Relaxed structures from a DFT study of interstitial Mo in Ga2O3 (C2/m)

They can include metastable forms and reference structures, such as a clean host or a free molecule. Learned potentials proposed many of the starting structures, and made any amorphous part.

A periodic cell (Ga64MoO96, charge +6), relaxed in r2SCAN:
161
Lattice="0 -12.1589 0 10.8679 0 5.6456 -2.7772 -6.0795 11.2817" pbc="T T T"
O -0.272 -10.487 1.256
O -0.272 -7.754 1.256
O -0.258 -4.629 1.359
O -0.257 -1.449 1.356
Ga 0.788 -12.094 1.647
Ga 0.778 -6.15 1.646
Ga 0.672 -3.039 1.663
O 3.493 -10.653 2.127
O 3.491 -7.59 2.13
O 3.52 -4.574 2.232
O 3.518 -1.508 2.231
Ga -0.342 -9.12 2.613
O 1.148 -12.084 3.432
O 1.144 -6.151 3.432
O 1.149 -3.038 3.428
O 1.191 -9.116 3.55
Ga 3.866 -10.711 3.916
Ga 3.862 -7.53 3.919
Ga 4.052 -4.558 3.998
Ga 4.053 -1.53 3.998
O 4.775 -9.12 4.117
O 5.032 -12.119 4.239
O 5.033 -6.125 4.24
O 5.062 -3.043 4.281
Ga 0.836 -13.67 4.571
Ga 6.898 -12.213 4.629
Ga 6.902 -6.036 4.631
Ga 0.836 -4.563 4.571
Ga 6.965 -3.045 4.615
Ga 0.841 -10.639 4.722
Ga 0.839 -7.593 4.722
Ga 6.4 -9.119 4.848
O 2.702 -13.667 5.29
O 8.804 -12.078 5.274
O 2.698 -10.659 5.339
O 9.08 -9.12 5.294
O 2.695 -7.577 5.342
O 8.81 -6.166 5.273
O 2.702 -4.572 5.292
O 8.848 -3.042 5.33
O 0.634 -12.147 5.976
O 6.718 -10.586 6.035
O 6.72 -7.647 6.031
O 0.632 -6.087 5.978
O 6.807 -4.581 6.018
O 0.651 -3.041 5.988
O 6.806 -1.501 6.02
O 0.631 -9.118 6.07
Ga 2.533 -12.177 6.717
Ga 8.557 -10.719 6.679
Ga 2.535 -9.116 6.739
Ga 8.564 -7.519 6.679
Ga 2.533 -6.057 6.72
Ga 8.696 -4.536 6.726
Ga 2.534 -3.037 6.683
Ga 8.694 -1.54 6.727
O 4.475 -9.116 6.947
O 4.448 -12.192 7.03
O 4.448 -6.046 7.033
O 4.448 -3.039 7.039
O -1.672 -13.671 7.082
O -1.678 -4.572 7.083
Ga -0.718 -12.121 7.233
Ga -0.725 -6.122 7.228
Ga -0.682 -15.203 7.273
Ga 5.465 -13.695 7.335
Ga -0.731 -9.122 7.339
Ga 5.465 -4.543 7.331
Ga 5.346 -10.662 7.411
Ga 5.352 -7.574 7.41
O 8.506 -9.119 7.846
O 2.144 -13.69 7.869
O 8.322 -12.154 7.853
O 2.216 -10.648 7.863
O 2.214 -7.586 7.866
O 8.319 -6.081 7.851
O 2.146 -4.544 7.874
O 8.357 -3.039 7.875
O -0.175 -12.044 8.987
O -0.18 -6.197 8.983
O -0.282 -15.204 9.111
O 5.968 -13.656 9.099
O 5.972 -10.597 9.124
O -0.231 -9.117 9.091
O 5.981 -7.645 9.122
O 5.962 -4.577 9.098
Ga 2.756 -13.685 9.598
Ga 8.789 -12.14 9.632
Ga 2.621 -10.649 9.646
Ga 2.62 -7.588 9.649
Ga 8.791 -6.092 9.628
Ga 2.783 -4.549 9.594
Ga 8.84 -3.038 9.643
O 9.756 -10.511 9.736
O 9.756 -7.721 9.736
Ga 8.482 -9.114 9.767
O 3.732 -15.191 9.934
O 9.789 -13.644 9.932
O 3.671 -12.141 9.94
O 3.611 -9.118 9.916
O 3.681 -6.101 9.939
O 9.789 -4.589 9.936
Ga -0.246 -16.869 10.034
O -2.451 -13.72 9.966
Ga -0.29 -13.529 10.044
Ga 5.628 -15.196 10.23
Ga 5.577 -12.15 10.262
Ga -0.582 -10.602 10.255
Ga 5.455 -9.12 10.326
Ga -0.587 -7.634 10.257
Ga 5.584 -6.09 10.257
O 1.401 -16.674 10.915
O 7.494 -15.198 10.938
O 1.372 -13.736 10.912
O 7.471 -6.109 10.946
Mo -2.52 -15.211 11.002
O 7.472 -12.131 10.95
O 1.295 -10.655 10.957
O 1.295 -7.585 10.958
O 7.3 -9.123 11.065
O -0.737 -12.227 11.548
O -0.734 -6.01 11.541
O -0.76 -9.118 11.642
O -0.894 -15.215 11.66
O 5.42 -13.684 11.66
O 5.356 -10.672 11.683
O 5.356 -7.574 11.68
O 5.419 -4.554 11.656
Ga 7.327 -13.669 12.277
Ga 1.143 -12.13 12.334
Ga 1.149 -6.112 12.332
Ga 7.327 -4.574 12.272
Ga 1.207 -15.2 12.373
Ga 7.211 -10.654 12.413
Ga 1.118 -9.121 12.377
Ga 7.21 -7.595 12.412
O 9.139 -10.621 12.588
O 9.136 -7.624 12.585
O 3.071 -15.201 12.679
O 3.031 -12.161 12.718
O 3.025 -9.122 12.695
O 3.035 -6.082 12.722
Ga 4.032 -16.743 12.881
Ga 4.031 -13.658 12.881
Ga 4.025 -10.632 12.983
Ga 4.026 -7.611 12.982
O 7.033 -15.202 13.451
O 6.899 -12.223 13.517
O 6.891 -6.025 13.509
O 6.867 -9.125 13.555
O 4.534 -16.566 14.748
Ga 5.856 -15.206 14.747
O 4.534 -13.844 14.747
O 4.551 -10.665 14.746
O 4.553 -7.584 14.745
Ga 7.357 -12.137 15.261
Ga 7.395 -9.123 15.301
Ga 7.344 -6.113 15.253
O 8.383 -10.661 15.546
O 8.379 -7.581 15.543
O 8.386 -16.678 15.6

A periodic cell (Ga64MoO96, charge +3, atomic moments summing to 2.8 μB), relaxed in r2SCAN:
161
Lattice="0 -12.1589 0 10.8679 0 5.6456 -2.7772 -6.0795 11.2817" pbc="T T T"
O -0.306 -4.583 1.348
O -0.294 -1.52 1.311
O -0.308 -10.617 1.35
O -0.302 -7.599 1.376
Ga 0.617 -12.141 1.736
Ga 0.706 -9.11 1.664
Ga 0.709 -6.088 1.662
Ga 0.615 -3.059 1.737
O 3.488 -10.574 2.246
O 3.544 -7.597 2.194
O 3.486 -4.622 2.245
O 3.462 -1.516 2.236
O 1.142 -9.127 3.443
O 1.138 -6.076 3.443
O 1.172 -12.168 3.466
O 1.173 -3.035 3.466
Ga 4.066 -7.597 3.949
Ga 4.034 -10.616 4.002
Ga 4.035 -4.58 3.999
Ga 4.005 -1.519 4.002
O 4.994 -12.152 4.269
O 5.056 -9.116 4.255
O 5.056 -6.08 4.254
O 4.995 -3.045 4.269
Ga 0.806 -13.682 4.638
Ga 0.819 -10.649 4.607
Ga 6.965 -9.116 4.555
Ga 0.841 -7.602 4.591
Ga 6.965 -6.08 4.555
Ga 0.819 -4.555 4.607
Ga 6.874 -12.126 4.651
Ga 6.875 -3.075 4.651
O 2.729 -7.6 5.247
O 2.678 -13.681 5.322
O 8.806 -12.159 5.284
O 2.701 -10.648 5.301
O 8.849 -9.136 5.262
O 8.849 -6.061 5.261
O 2.701 -4.554 5.299
O 8.808 -3.043 5.283
O 0.627 -12.147 6.021
O 6.776 -10.634 5.981
O 0.671 -9.127 5.996
O 6.798 -7.6 5.963
O 0.67 -6.077 5.996
O 6.775 -4.566 5.982
O 0.627 -3.06 6.022
O 6.748 -1.523 6.03
Ga 2.603 -9.158 6.626
Ga 8.667 -7.6 6.645
Ga 2.603 -6.046 6.624
Ga 2.513 -12.166 6.728
Ga 8.654 -10.633 6.676
Ga 8.655 -4.568 6.675
Ga 2.513 -3.041 6.727
Ga 8.633 -1.522 6.692
O -1.706 -13.681 7.023
O 4.423 -12.164 7.029
O 4.482 -9.129 7.014
O 4.482 -6.077 7.014
O 4.422 -3.043 7.029
O -1.725 -10.6 7.082
O -1.585 -7.6 7.103
O -1.726 -4.604 7.084
Ga -0.719 -15.205 7.307
Ga 5.412 -13.683 7.332
Ga -0.719 -12.157 7.305
Ga 5.444 -10.664 7.284
Ga -0.629 -9.161 7.297
Ga 5.472 -7.603 7.284
Ga -0.626 -6.041 7.3
Ga 5.444 -4.543 7.285
O 2.271 -7.602 7.711
O 8.327 -12.155 7.839
O 8.3 -9.114 7.818
O 8.3 -6.088 7.818
O 8.331 -3.048 7.838
O 2.149 -13.683 7.874
O 2.174 -10.607 7.869
O 2.175 -4.599 7.869
O 5.984 -10.7 9.042
O 5.986 -4.505 9.043
O -0.218 -15.223 9.071
O 5.933 -13.683 9.089
O -0.217 -12.14 9.069
O -0.08 -8.972 9.102
O 6.006 -7.605 9.053
O -0.078 -6.233 9.104
Ga 1.329 -7.603 9.173
Ga 8.853 -9.142 9.547
Ga 8.858 -6.064 9.546
Ga 2.662 -13.683 9.632
Ga 8.765 -12.173 9.618
Ga 2.681 -10.61 9.644
Ga 2.681 -4.593 9.644
Ga 8.763 -3.035 9.619
O 3.654 -15.208 9.916
O 9.773 -13.683 9.906
O 3.654 -12.155 9.914
O 9.779 -10.666 9.932
O 3.709 -9.116 9.931
O 3.712 -6.086 9.93
O 9.779 -4.539 9.934
O 9.764 -7.604 9.979
Ga 5.621 -9.184 10.104
Ga 5.626 -6.022 10.104
Ga 5.55 -15.185 10.242
Ga -0.558 -13.68 10.222
Ga 5.551 -12.181 10.242
Ga -0.55 -16.682 10.28
Ga -0.546 -10.676 10.272
Ga -0.873 -7.598 10.537
O 1.295 -16.744 10.935
O 7.444 -15.203 10.94
O 1.31 -13.681 10.919
O 7.444 -12.161 10.939
O 1.294 -10.617 10.933
O 7.507 -9.143 10.898
O 7.507 -6.064 10.895
O 1.259 -7.603 11.019
Mo 3.344 -7.6 11.288
O -0.748 -15.196 11.627
O 5.39 -13.679 11.646
O -0.747 -12.161 11.625
O 5.403 -10.607 11.634
O 5.424 -7.597 11.555
O 5.405 -4.591 11.635
O -0.809 -9.14 11.675
O -0.809 -6.054 11.672
Ga 7.603 -7.601 12.029
Ga 1.148 -15.178 12.323
Ga 7.258 -13.68 12.344
Ga 1.149 -12.176 12.323
Ga 7.251 -10.674 12.288
Ga 7.25 -4.528 12.293
Ga 1.062 -9.181 12.471
Ga 1.069 -6.012 12.471
O 3.046 -12.153 12.65
O 2.972 -9.117 12.636
O 2.977 -6.082 12.637
O 3.046 -15.204 12.652
Ga 4.014 -16.752 12.921
Ga 4.039 -13.677 12.934
Ga 4.011 -10.605 12.919
Ga 5.403 -7.598 13.4
O 6.919 -15.222 13.496
O 6.919 -12.135 13.494
O 6.798 -8.966 13.467
O 6.798 -6.23 13.469
O 4.526 -16.754 14.694
O 4.553 -13.678 14.691
O 4.523 -10.602 14.692
O 4.424 -7.599 14.839
Ga 7.418 -15.204 15.26
Ga 7.42 -12.154 15.259
Ga 7.341 -9.156 15.275
Ga 7.341 -6.044 15.277
O 8.428 -16.758 15.486
O 8.404 -13.679 15.541
O 8.431 -10.6 15.483
O 8.304 -7.6 15.476

A periodic cell (Ga64MoO96, charge +5, atomic moments summing to 0.9 μB), relaxed in r2SCAN:
161
Lattice="0 -12.1589 0 10.8679 0 5.6456 -2.7772 -6.0795 11.2817" pbc="T T T"
O -0.306 -10.61 1.34
O -0.305 -4.579 1.338
O -0.292 -1.515 1.295
O -0.3 -7.594 1.372
Ga 0.605 -12.136 1.739
Ga 0.709 -9.104 1.659
Ga 0.712 -6.084 1.658
Ga 0.602 -3.053 1.744
O 3.526 -10.577 2.243
O 3.567 -7.595 2.201
O 3.531 -4.613 2.241
O 3.521 -1.516 2.193
O 1.149 -9.125 3.438
O 1.148 -6.07 3.438
O 1.19 -12.167 3.456
O 1.19 -3.029 3.46
Ga 4.039 -10.614 4.011
Ga 4.077 -7.595 3.959
Ga 4.041 -4.577 4.011
Ga 4.001 -1.517 3.995
O 4.999 -12.154 4.232
O 4.999 -3.037 4.235
O 5.06 -9.117 4.263
O 5.06 -6.075 4.263
Ga 0.809 -13.677 4.636
Ga 0.828 -10.647 4.6
Ga 6.966 -9.113 4.556
Ga 0.847 -7.598 4.582
Ga 6.966 -6.076 4.556
Ga 0.827 -4.551 4.603
Ga 6.87 -12.131 4.658
Ga 6.87 -3.06 4.66
O 2.68 -13.678 5.311
O 8.797 -12.156 5.283
O 2.705 -10.644 5.305
O 8.845 -9.133 5.258
O 2.734 -7.598 5.251
O 8.845 -6.054 5.257
O 2.706 -4.553 5.304
O 8.797 -3.038 5.279
O 0.634 -12.142 6.019
O 6.774 -10.631 5.972
O 0.683 -9.12 5.993
O 6.799 -7.596 5.967
O 0.681 -6.076 5.995
O 6.773 -4.561 5.973
O 0.634 -3.06 6.021
O 6.745 -1.517 6.024
Ga 2.61 -9.144 6.617
Ga 8.669 -7.597 6.643
Ga 2.61 -6.054 6.615
Ga 2.514 -12.161 6.721
Ga 8.651 -10.627 6.678
Ga 8.651 -4.565 6.675
Ga 2.513 -3.039 6.721
Ga 8.631 -1.518 6.696
O -1.714 -13.68 7.024
O 4.42 -12.156 7.013
O 4.48 -9.12 7.044
O 4.48 -6.078 7.043
O 4.419 -3.041 7.014
O -1.727 -10.615 7.074
O -1.548 -7.601 7.108
O -1.732 -4.587 7.076
Ga -0.714 -15.195 7.304
Ga 5.402 -13.678 7.317
Ga -0.712 -12.166 7.304
Ga 5.442 -10.659 7.266
Ga -0.627 -9.184 7.272
Ga 5.479 -7.598 7.285
Ga -0.63 -6.017 7.274
Ga 5.439 -4.538 7.267
O 2.312 -7.599 7.743
O 8.325 -12.149 7.84
O 8.289 -9.108 7.823
O 8.288 -6.086 7.82
O 8.328 -3.046 7.839
O 2.16 -13.679 7.87
O 2.174 -10.583 7.872
O 2.181 -4.616 7.872
O 5.95 -10.695 9.036
O 5.946 -4.504 9.037
O -0.196 -15.222 9.069
O 5.913 -13.68 9.076
O -0.194 -12.136 9.068
O -0.125 -8.973 9.098
Ga 1.212 -7.596 9.084
O 5.956 -7.599 9.089
O -0.126 -6.221 9.101
Ga 8.873 -9.14 9.54
Ga 8.876 -6.062 9.536
Ga 2.668 -13.678 9.626
Ga 8.767 -12.171 9.618
Ga 2.665 -10.599 9.63
Ga 2.661 -4.593 9.632
Ga 8.765 -3.032 9.619
O 3.643 -15.225 9.921
O 9.777 -13.68 9.906
O 3.645 -12.13 9.916
O 9.784 -10.665 9.938
O 9.782 -4.535 9.939
O 3.678 -9.037 10.006
O 9.768 -7.601 9.988
O 3.67 -6.162 10.01
Ga 5.668 -9.194 10.098
Ga 5.674 -6.005 10.102
Ga 5.544 -15.173 10.23
Ga -0.548 -13.678 10.22
Ga 5.546 -12.185 10.23
Ga -0.555 -16.669 10.275
Ga -0.548 -10.683 10.267
Ga -0.949 -7.596 10.522
O 1.306 -16.783 10.945
O 7.428 -15.209 10.931
O 1.324 -13.676 10.924
O 7.431 -12.154 10.931
O 1.307 -10.566 10.943
O 7.502 -9.12 10.899
O 1.394 -7.598 10.929
O 7.503 -6.086 10.894
Mo 3.349 -7.597 11.285
O -0.731 -15.199 11.63
O 5.378 -13.678 11.635
O -0.727 -12.146 11.628
O 5.395 -10.568 11.616
O 5.299 -7.597 11.636
O 5.395 -4.633 11.618
O -0.802 -9.11 11.668
O -0.801 -6.074 11.662
Ga 7.662 -7.6 12.039
Ga 1.156 -15.168 12.328
Ga 7.249 -13.676 12.34
Ga 1.158 -12.181 12.33
Ga 7.258 -10.684 12.285
Ga 7.253 -4.513 12.292
Ga 1.022 -9.19 12.46
O 3.025 -9.035 12.55
Ga 1.028 -6 12.465
O 3.058 -15.224 12.644
O 3.059 -12.129 12.639
O 3.017 -6.155 12.554
Ga 4.037 -16.755 12.931
Ga 4.035 -13.676 12.934
Ga 4.04 -10.602 12.927
O 6.897 -15.22 13.491
O 6.898 -12.131 13.491
O 6.835 -8.973 13.46
Ga 5.502 -7.599 13.48
O 6.835 -6.222 13.463
O 4.529 -16.771 14.688
O 4.544 -13.674 14.689
O 4.52 -10.578 14.687
O 4.386 -7.596 14.81
Ga 7.415 -15.187 15.255
Ga 7.416 -12.157 15.255
Ga 7.338 -9.177 15.29
Ga 7.335 -6.012 15.291
O 8.431 -16.738 15.486
O 8.416 -13.673 15.534
O 8.438 -10.608 15.483
O 8.256 -7.595 15.458

A periodic cell (Ga32MoO48, charge +5, atomic moments summing to 0.9 μB), relaxed in r2SCAN:
81
Lattice="7.5168 1.5199 -5.6385 -6.1282 7.5993 -0.0024 4.7396 7.5993 5.6432" pbc="T T T"
O 3.358 6.203 -5.169
Ga 5.255 3.161 -4.72
Ga 5.542 6.037 -4.662
O 7.173 3.138 -4.393
O 1.119 7.606 -4.229
Ga 8.316 4.508 -3.958
Mo 3.036 7.5 -3.636
O 4.978 4.617 -3.497
O 5.169 1.545 -3.391
O 5.041 7.546 -3.348
Ga 0.999 9.336 -3.288
O 2.734 6.279 -2.348
O 2.551 9.012 -2.29
O 2.65 3.051 -2.228
O 8.801 7.553 -2.158
O 2.65 12.131 -2.172
Ga 5.463 4.521 -1.742
Ga -0.626 6.067 -1.682
O 0.381 10.525 -1.564
Ga 5.461 10.671 -1.588
Ga 5.541 7.593 -1.507
O 0.328 7.652 -1.459
Ga -0.856 9.084 -1.511
O 0.385 4.562 -1.403
O 6.477 9.141 -1.378
O 6.449 6.025 -1.338
O 6.374 12.325 -1.283
Ga 2.154 1.572 -1.073
Ga 8.358 9.107 -1.052
Ga 2.259 4.523 -1.045
Ga 8.315 6.058 -1.024
Ga 2.293 10.689 -0.944
Ga 2.146 7.66 -0.811
O 4.133 4.559 -0.439
O -1.955 6.044 -0.327
O 4.1 7.636 -0.338
O -2.13 9.06 -0.276
O 10.199 9.127 -0.31
O 4.117 10.619 -0.304
O 4.226 13.706 -0.315
O 2.06 2.988 0.313
O 2.06 6.084 0.268
O 8.15 10.721 0.309
Ga 6.196 13.57 0.334
O 8.132 7.596 0.376
O 2.049 9.172 0.368
O 2.056 12.18 0.368
O -4.035 7.309 0.618
Ga 3.981 6.11 0.954
Ga -2.202 10.609 1.017
Ga 3.801 15.187 1.041
Ga -2.104 7.62 1.095
Ga 3.972 9.116 1.138
Ga 3.85 12.099 1.185
O -0.211 7.559 1.325
O -0.291 10.66 1.295
O -0.16 4.546 1.417
O 5.827 6.1 1.438
O 5.868 9.177 1.401
O 5.745 12.195 1.444
Ga 0.823 6.063 1.701
Ga 6.8 7.636 1.714
Ga 0.682 9.136 1.66
Ga 6.842 10.737 1.661
Ga 0.69 12.181 1.655
O 3.421 4.571 2
O 3.585 7.55 2.23
O 3.51 13.704 2.224
O -2.444 9.133 2.259
O 3.5 10.598 2.272
O 1.171 9.093 3.408
O 1.168 12.165 3.437
O 1.188 15.228 3.499
Ga -2.319 12.215 3.696
Ga 4.039 7.549 4.027
Ga 4.117 10.629 3.993
O 5.044 9.071 4.262
O -1.143 13.54 4.382
Ga 0.887 10.602 4.461
Ga 0.92 13.686 4.555
O 2.702 10.712 5.225

A periodic cell (Ga32MoO48, charge +5, atomic moments summing to 0.9 μB), relaxed in r2SCAN:
81
Lattice="7.5168 1.5199 -5.6385 -6.1282 7.5993 -0.0024 4.7396 7.5993 5.6432" pbc="T T T"
O 3.408 6.09 -5.303
Ga 5.33 3.069 -4.747
Ga 5.273 6.062 -4.586
O 7.185 3.04 -4.305
O 1.055 7.555 -4.264
Ga 8.099 4.581 -3.984
Ga 2.06 6.047 -4.013
Ga 1.956 9.102 -3.937
O 4.908 1.503 -3.706
O 4.937 4.511 -3.459
O 4.889 7.551 -3.384
O 2.588 6.051 -2.241
O 8.607 7.63 -2.244
O 2.529 9.129 -2.178
O 2.524 12.163 -2.242
O 2.816 2.933 -2.14
Ga -1.691 9.287 -2.051
Ga 5.366 4.507 -1.674
Ga -0.728 6.17 -1.657
Ga 5.491 7.534 -1.666
Ga 5.516 10.671 -1.706
O 0.339 4.645 -1.424
O 0.019 10.41 -1.367
O 6.41 12.223 -1.407
O 6.404 5.987 -1.348
O 0.208 7.762 -1.285
O 6.365 9.103 -1.277
Ga 2.246 7.549 -1.158
Ga 8.312 6.085 -1.09
Ga 2.294 10.685 -1.123
Ga 2.217 4.6 -1.02
Ga 8.285 9.097 -1.018
Ga 2.01 1.517 -0.879
O 10.211 9.118 -0.472
O 4.112 7.627 -0.359
O 4.142 10.629 -0.363
O 4.08 13.644 -0.379
O 4.058 4.588 -0.308
O -2.057 6.114 -0.318
O -2.04 9.121 -0.229
Mo -0.055 9.11 0.207
O 2.028 6.183 0.334
O 8.174 7.539 0.3
O 8.167 10.68 0.3
O 2.022 12.067 0.324
O 1.962 3.074 0.353
O -4.19 7.612 0.38
O 1.879 9.173 0.378
Ga 4.419 9.135 0.788
Ga 3.937 15.134 0.943
Ga 3.932 6.124 1.017
Ga 3.916 12.176 1.028
Ga -2.425 7.528 1.17
Ga -2.399 10.761 1.183
O -0.34 4.599 1.33
O -0.372 7.651 1.31
O -0.375 10.641 1.273
O 5.83 6.144 1.443
O 5.818 12.088 1.439
O 6.055 9.119 1.532
Ga 0.682 6.09 1.628
Ga 0.677 12.178 1.632
Ga 6.998 7.551 1.727
Ga 6.985 10.693 1.71
O 3.493 4.696 2.244
O 3.54 7.801 2.168
O -2.621 9.146 2.212
Ga 2.225 9.171 2.22
O 3.541 10.52 2.195
O 3.533 13.67 2.206
O 0.989 9.131 3.446
O 1.193 12.159 3.389
O 1.405 15.344 3.508
Ga 4.092 7.615 3.984
Ga 4.07 10.755 4.011
Ga -2.077 12.229 3.994
O 5 9.186 4.22
O -1.022 13.733 4.212
Ga 0.768 10.691 4.607
Ga 0.864 13.665 4.59
O 2.692 10.671 5.232

A periodic cell (Ga64MoO96, charge +5, atomic moments summing to 0.9 μB), relaxed in r2SCAN:
161
Lattice="0 -12.1589 0 10.8679 0 5.6456 -2.7772 -6.0795 11.2817" pbc="T T T"
O -0.313 -7.587 1.328
O -0.325 -1.546 1.338
O -0.313 -4.561 1.371
Ga 0.693 -6.074 1.65
Ga 0.703 -3.049 1.637
Ga 0.582 -12.175 1.732
Ga 0.601 -9.115 1.72
O 3.517 -10.647 2.231
O 3.574 -4.559 2.189
O 3.518 -7.538 2.253
O 3.519 -1.594 2.257
O 1.18 -12.154 3.447
O 1.18 -9.133 3.444
O 1.128 -6.095 3.426
O 1.125 -3.039 3.419
Ga 4.089 -4.56 3.942
Ga 4.011 -10.641 4.023
Ga 4.046 -7.579 4.016
Ga 4.057 -1.541 4.013
O 5.021 -12.161 4.225
O 5.015 -9.119 4.219
O 5.069 -6.082 4.264
O 5.073 -3.042 4.265
Ga 0.822 -13.674 4.587
Ga 6.889 -12.181 4.648
Ga 0.805 -10.643 4.627
Ga 0.817 -7.615 4.599
Ga 6.971 -6.082 4.56
Ga 0.849 -4.568 4.57
Ga 6.974 -3.047 4.563
Ga 6.881 -9.101 4.653
O 2.738 -4.568 5.213
O 2.715 -13.67 5.29
O 8.809 -12.157 5.28
O 2.681 -10.644 5.316
O 8.807 -9.122 5.281
O 2.712 -7.617 5.299
O 8.845 -6.102 5.257
O 8.843 -3.026 5.261
O 0.688 -3.013 5.949
O 0.635 -12.171 6.013
O 6.742 -10.643 6.008
O 0.635 -9.114 6.012
O 6.771 -7.601 5.972
O 0.68 -6.113 5.965
O 6.796 -4.565 5.973
O 6.77 -1.523 5.974
Ga 2.599 -6.123 6.601
Ga 8.665 -4.564 6.643
Ga 2.614 -3.017 6.565
Ga 2.51 -12.16 6.718
Ga 8.614 -10.644 6.699
Ga 2.511 -9.125 6.724
Ga 8.645 -7.596 6.678
Ga 8.64 -1.533 6.678
O 4.421 -12.168 7.012
O -1.718 -10.634 7.017
O 10.536 -10.642 6.969
O 4.425 -9.124 7.008
O 4.466 -3.053 7.043
O -1.688 -13.725 7.089
O -1.687 -7.53 7.084
O 4.466 -6.082 7.059
O -1.462 -4.553 7.168
Ga -0.534 -15.13 7.311
Ga 5.432 -13.672 7.263
Ga -0.708 -12.147 7.301
Ga 5.404 -10.646 7.311
Ga -0.716 -9.111 7.294
Ga 5.437 -7.622 7.267
Ga 5.473 -4.566 7.282
Ga -0.514 -6.13 7.364
O 2.173 -4.569 7.623
O 8.287 -12.176 7.84
O 8.291 -9.114 7.836
O 8.277 -6.074 7.823
O 8.266 -3.054 7.828
O 2.174 -13.736 7.86
O 2.172 -10.643 7.872
O 2.177 -7.554 7.871
O 5.932 -7.642 9.044
O 0.009 -15.316 9.127
O 5.869 -13.671 9.057
O -0.189 -12.172 9.069
O 5.908 -10.649 9.076
O -0.187 -9.095 9.058
O 5.908 -4.556 9.105
O -0.026 -5.936 9.163
Ga 1.595 -4.27 9.229
Ga 8.872 -6.109 9.536
Ga 8.881 -3.025 9.533
Ga 2.632 -13.679 9.635
Ga 8.756 -12.155 9.613
Ga 2.667 -10.616 9.629
Ga 8.758 -9.139 9.607
Ga 2.643 -7.535 9.638
O -2.416 -13.689 9.84
O 3.366 -15.416 9.933
O 9.774 -13.654 9.931
O 3.637 -12.176 9.931
O 9.764 -10.648 9.902
O 3.643 -9.069 9.925
O 9.771 -7.638 9.926
O 3.637 -5.97 10.042
O 9.752 -4.568 10.014
Ga 5.664 -15.161 10.144
Ga 5.629 -6.152 10.114
Ga 5.539 -12.145 10.226
Ga -0.551 -10.628 10.212
Ga 5.544 -9.146 10.22
Ga -0.551 -13.615 10.286
Ga -0.535 -7.632 10.254
Ga -0.806 -16.752 10.423
O 7.513 -15.223 10.911
O 7.417 -12.199 10.928
O 1.323 -10.636 10.924
O 7.426 -9.106 10.929
O 7.495 -6.064 10.897
O 1.338 -16.749 11.047
O 1.295 -13.711 10.971
O 1.31 -7.557 10.976
Mo 3.32 -16.77 11.463
O -0.809 -15.218 11.647
O 5.377 -13.8 11.612
O -0.741 -12.154 11.63
O 5.383 -10.648 11.632
O -0.735 -9.112 11.616
O 5.412 -7.508 11.631
O -0.829 -6.084 11.676
O 5.255 -4.51 11.664
Ga 7.787 -4.577 12.04
Ga 7.288 -13.656 12.293
Ga 1.152 -12.134 12.327
Ga 7.247 -10.641 12.347
Ga 1.159 -9.143 12.32
Ga 7.297 -7.634 12.281
Ga 0.968 -15.128 12.484
Ga 0.942 -6.168 12.483
O 3.005 -15.258 12.564
O 3.059 -12.191 12.649
O 3.008 -6.057 12.599
O 3.068 -9.109 12.652
Ga 4.043 -13.709 12.938
Ga 4.041 -10.655 12.938
Ga 4.079 -7.613 12.942
Ga 5.6 -16.683 13.502
O 6.906 -15.321 13.488
O 6.901 -12.199 13.48
O 6.907 -9.082 13.482
O 6.893 -5.911 13.471
O 4.534 -13.737 14.689
O 4.557 -10.644 14.693
O 4.548 -7.552 14.696
O 4.417 -16.718 14.782
Ga 7.388 -15.145 15.333
Ga 7.412 -12.154 15.251
Ga 7.411 -9.12 15.254
Ga 7.382 -6.126 15.316
O 8.323 -16.715 15.497
O 8.409 -10.638 15.523
O 8.441 -7.583 15.483

A periodic cell (Ga32MoO48, charge +6), relaxed in HSE06:
81
Lattice="7.5168 1.5199 -5.6385 -6.1282 7.5993 -0.0024 4.7396 7.5993 5.6432" pbc="T T T"
O 3.453 6.049 -5.296
Ga 5.267 2.972 -4.601
Ga 5.285 6.156 -4.581
O 7.322 3.21 -4.377
O 1.201 7.776 -4.299
Ga 2.063 6.21 -3.995
Ga 2.291 9.251 -3.985
O 5.016 1.545 -3.411
O 5.249 4.562 -3.406
O 5.008 7.609 -3.441
Ga 7.293 4.576 -3.037
O 2.694 6.179 -2.28
O 8.74 7.568 -2.2
O 2.616 9.228 -2.193
O 2.578 3.061 -2.147
O 2.662 12.194 -2.057
Ga 5.519 7.597 -1.673
Ga -0.497 9.163 -1.682
Ga 5.339 10.557 -1.717
Ga -0.646 6.143 -1.634
Ga 5.316 4.568 -1.486
O 6.5 5.997 -1.525
O 0.418 10.778 -1.532
O 6.238 12.15 -1.518
O 0.403 7.615 -1.361
O 6.49 9.141 -1.397
Ga 2.602 1.363 -1.253
O 0.38 4.517 -1.284
Ga 2.393 4.75 -1.181
Ga 2.306 7.685 -1.061
Ga 8.375 9.074 -1.065
Ga 8.446 6.109 -0.912
Ga 2.331 10.67 -0.894
Ga 7.864 12.144 -0.803
O -1.987 6.018 -0.369
O 4.178 7.592 -0.362
O -1.877 9.153 -0.39
O 10.253 9.2 -0.376
O -1.714 3.028 -0.349
Mo 0.298 3.002 -0.268
O 4.035 4.485 -0.276
O 4.18 10.625 -0.291
O 4.17 13.741 -0.274
O 2.094 6.081 0.297
O -3.98 7.64 0.254
O 1.902 3.009 0.402
O 8.239 7.622 0.352
O 2.097 9.143 0.381
O 8.173 10.701 0.391
O 2.112 12.176 0.47
Ga -2.097 7.584 1.032
Ga 4.035 9.105 1.031
Ga 3.933 6.129 1.097
Ga 4.044 12.195 1.059
Ga 4.02 15.221 1.098
Ga -2.141 10.633 1.169
O -0.204 4.408 1.263
O 5.855 6.048 1.304
O -0.249 10.606 1.31
O 5.955 12.215 1.336
O -0.215 7.506 1.399
O 5.907 9.09 1.443
Ga 6.867 7.552 1.588
Ga 0.696 9.059 1.603
Ga 0.68 12.142 1.639
Ga 0.833 5.992 1.659
Ga 6.791 10.641 1.724
O -2.562 9.075 2.137
O 3.543 4.587 2.172
O 3.608 7.645 2.236
O 3.781 10.649 2.205
O 3.749 13.685 2.246
O 1.284 15.057 3.34
O 1.238 9.273 3.442
Ga 2.572 10.619 3.463
O 1.238 11.97 3.458
Ga -2.189 12.212 3.937
Ga 4.081 7.555 3.984
O -1.031 13.643 4.206
O 5.128 9.146 4.337
Ga 0.848 13.664 4.599
